Crystal record: Ba2Zr2Pd3O8 (I4/mmm)

Ba2Zr2Pd3O8 was derived from Sr2Zr2Ni3O8 (I4/mmm; itself made from La4Ni3O8 by substitution) by replacing Sr by Ba, then replacing Ni by Pd.

How was it computed?
Structure relaxed by PBEsol in the program Quantum ESPRESSO. Relaxed separately: the machine-learned potential PET-OMat-S.

Computing times, on virtual CPUs of a shared server
Method | k-points | One run
PBEsol (Quantum ESPRESSO) | 8×8×8 | 3.1 min on 16 CPUs
PET-OMat-S | n/a | under 1 s on 1 CPU
One run is the wall time to compute the 15-atom cell from scratch, at fixed geometry with those k-points, plus any analysis of its bands, orbitals and charges, which differs between methods.

A machine-learned potential finds that this structure, once disturbed, distorts and gains at least 176 meV per atom. The density of states is a broadened average over interpolated bands, and can be 20% or more from the value at the Fermi level itself. The orbitals' densities at the program's own Fermi level add up to more than the PBEsol density of states. Two such values in three are over 10% too low, and some by half.

Where are the atoms?
The crystal is tetragonal, I4/mmm (No. 139), with a = 4.032 Å, c = 27.528 Å. Its sites are O 8g (0, 1/2, 0.0950), 4d (0, 1/2, 1/4), 4c (0, 1/2, 0); Pd 4e (0, 0, 0.1070), 2a (0, 0, 0); Ba 4e (0, 0, 0.3005); Zr 4e (0, 0, 0.4429).

What does the calculation predict?
Property | Method and value
Formation energy (eV/atom) | PBEsol gives −1.662
Volume per atom (Å³) | PBEsol gives 14.92, PET-OMat-S gives 15.88
Density of states within 0.4 eV of E_F (states/eV per atom) | PBEsol gives 0.52

It has no band gap in PBEsol, and the states at the Fermi level are mainly O p and Zr d.

What is known of its stability?
At 0 K, PET-OMat-S finds it unstable, with imaginary vibration at the zone centre (down to 286i cm⁻¹).